Relaxed structures: BaMnSb2

Shear strain was applied to BaMnSb2 between [110] and [001]. The strain is the decrease of the right angle between them, in hundredths of a radian. Only the atoms relaxed in the strained cells.

BaMnSb2 (I4/mmm), spin-polarized, not the ground state, unstable to distortion according to a learned potential, relaxed in PBE (VASP):
{"group": "I4/mmm", "cell": {"a": 4.488, "c": 24.548}, "sites": [["Ba", "4e", 0, 0, 0.115], ["Mn", "4d", 0, 0.5, 0.25], ["Sb", "4c", 0, 0.5, 0], ["Sb", "4e", 0, 0, 0.3141]]}

BaMnSb2 (I4/mmm), +1.8% shear strain between [110] and [001], spin-polarized, not the ground state, relaxed in PBE (VASP):
{"group": "C2/m", "cell": {"a": 6.347, "b": 6.347, "c": 12.623, "beta": 103.53}, "sites": [["Ba", "4i", 0.1165, 0, 0.2301], ["Mn", "4h", 0, 0.2473, 0.5], ["Sb", "4e", 0.25, 0.25, 0], ["Sb", "4i", 0.1869, 0.5, 0.3719]]}

BaMnSb2 (I4/mmm), +3.6% shear strain between [110] and [001], spin-polarized, not the ground state, relaxed in PBE (VASP):
{"group": "C2/m", "cell": {"a": 6.348, "b": 6.347, "c": 12.569, "beta": 102.55}, "sites": [["Ba", "4i", 0.1181, 0, 0.2304], ["Mn", "4h", 0, 0.2446, 0.5], ["Sb", "4e", 0.25, 0.25, 0], ["Sb", "4i", 0.1882, 0.5, 0.3724]]}

BaMnSb2 (I4/mmm), +5.4% shear strain between [110] and [001], spin-polarized, not the ground state, relaxed in PBE (VASP):
{"group": "C2/m", "cell": {"a": 6.349, "b": 6.347, "c": 12.516, "beta": 101.58}, "sites": [["Ba", "4i", 0.1201, 0, 0.2308], ["Mn", "4h", 0, 0.2419, 0.5], ["Sb", "4e", 0.25, 0.25, 0], ["Sb", "4i", 0.1894, 0.5, 0.3728]]}
